Hexagonal BaSrRh6Zn4 from first principles

BaSrRh6Zn4 was built from SrRh3Zn2 (P6/mmm) by replacing 50% of the Sr by Ba in an ordered pattern.

Method
The DFT code relaxed the cell in r2SCAN, with the DFT code's soft PAW datasets, plane waves to 500 eV, Gaussian smearing of 0.1 eV. A copy was also relaxed with the hybrid HSE06, PBEsol and the machine-learned potential PET-OMat-S.

Computing times, on virtual CPUs of a shared AMD EPYC server
Method | k-points | One run
r2SCAN | 6×6×4 | 72 s on 1 CPU
PBEsol | 6×6×4 | 36 s on 1 CPU
r2SCAN+SOC | 6×6×4 | 84 s on 4 CPUs
HSE06 | 6×6×4 | 1.9 min on 8 CPUs
PET-OMat-S | n/a | under 1 s on 1 CPU
One run is the wall time to compute the 12-atom cell from scratch, at fixed geometry with those k-points, plus any analysis of its bands, orbitals and charges, which differs between methods.

HSE06 tends to make a metal's bands too wide and its moments too large, so a GGA is often nearer to measurement. The density of states is a broadened average over interpolated bands, and can be 20% or more from the value at the Fermi level itself.

Structure
The crystal is hexagonal (P6/mmm). Its primitive cell in extended XYZ format, in Å:
12
Lattice="5.5678 0 0 -2.7839 4.8219 0 0 0 7.9294" pbc="T T T"
Zn 0 3.215 0
Zn 0 3.215 3.965
Zn 2.784 1.607 0
Zn 2.784 1.607 3.965
Ba 0 0 0
Sr 0 0 3.965
Rh 2.784 0 1.996
Rh 2.784 0 5.933
Rh 1.392 2.411 1.996
Rh 1.392 2.411 5.933
Rh -1.392 2.411 1.996
Rh -1.392 2.411 5.933

Stability
At 0 K, PBEsol finds no imaginary vibration at the zone centre. Its r2SCAN energy of mixing from SrRh3Zn2 and BaRh3Zn2 in the P6/mmm structure is +4 meV/atom.

Properties
Property | r2SCAN | HSE06 | PBEsol | PET-OMat-S
Formation energy (eV/atom) | −0.362 | −0.404 | −0.285 | −0.311
Volume per atom (Å³) | 17.74 | 17.85 | 17.34 | 18.29
Bulk modulus (GPa) | 123 | 116 | 128 | 108
Density of states within 0.4 eV of E_F (states/eV per atom) | 0.99 | 0.51 | 1.07 | n/a
Shear modulus (GPa) | 50 | 52 | 52 | 47
Debye temperature from elasticity (K) | 309 | 313 | 314 | 299

It has no band gap in r2SCAN, and the states at the Fermi level are mainly Rh d. It has none in HSE06 either.